Crystal record: MgYRhCu (F-43m)

This crystal was modelled from MgYAgCu (F-43m) by replacing Ag by Rh.

Structure relaxed by r2SCAN in our DFT code. Relaxed separately: PBEsol (our DFT code).

Computing times, on virtual CPUs of a shared AMD EPYC server
Method | k-points | One run
r2SCAN (our DFT code) | 10×10×10 | 31 s on 1 CPU
PBEsol (our DFT code) | 10×10×10 | 22 s on 1 CPU
TM (VASP) | 10×10×10 | not given
LAK (VASP) | 10×10×10 | not given
HSE06 (our DFT code) | 8×8×8 | 36 s on 4 CPUs
HSE03 (our DFT code) | 8×8×8 | 33 s on 4 CPUs
RPA@r2SCAN (VASP) | n/a | not given
One run is the wall time to compute the 4-atom cell from scratch, at fixed geometry with those k-points, plus any analysis of its bands, orbitals and charges, which differs between methods. The RPA's time for a cell covers about twenty starts of its program, on the primitive cell and several k-meshes, which count as one run.

The plasma energy is the unscreened one, from the bands' slopes on the Fermi surface, which was sampled on a fine grid of its own, and not on the k-mesh. It is not the plasmon's energy, which is shifted by transitions between bands. Among metals that have been measured, Drude fits to optical data mostly come within 10% of such values for simple and noble metals. They are up to about 40% lower for transition metals and their compounds, and lower still for strongly correlated ones. The resistivity is only the part that phonons cause in a perfect, ordered crystal, by the Boltzmann equation with harmonic phonons and no thermal expansion. In tests, half of 74 compounds measured 1.1 to 2 times r2SCAN's value, or 1.2 to 2.1 times PBEsol's, in part from their defects. A quarter measured more, carbides often several times as much, and a few about a third less than was computed.

Property | r2SCAN | PBEsol
Formation energy (eV/atom) | −0.413 | −0.372
Volume per atom (Å³) | 17.92 | 17.51
Resistivity from phonons at 300 K (mean over directions), in μΩ cm | 27.1 | 28.0
Drude plasma energy (mean over directions), in eV | 5.72 | 5.62

It has no band gap in r2SCAN. It has none in HSE06 or HSE03 either.

At 0 K, r2SCAN finds no imaginary vibration in a supercell of 108 atoms. The RPA's numerical error is about 5 meV per atom in a crystal with a clear gap and 15 in one without, or at times three times that, so it doesn't resolve smaller differences. In RPA@r2SCAN (VASP), at the r2SCAN geometry, this crystal's formation energy from the elements is −0.413 eV/atom.

data_MgYRhCu
_symmetry_space_group_name_H-M 'F-43m'
_symmetry_Int_Tables_number 216
_cell_length_a 6.594
_cell_length_b 6.594
_cell_length_c 6.594
_cell_angle_alpha 90
_cell_angle_beta 90
_cell_angle_gamma 90
loop_
_atom_site_label
_atom_site_fract_x
_atom_site_fract_y
_atom_site_fract_z
Mg1 0 0 0.5
Cu1 0.25 0.25 0.25
Y1 0 0 0
Rh1 0.25 0.25 0.75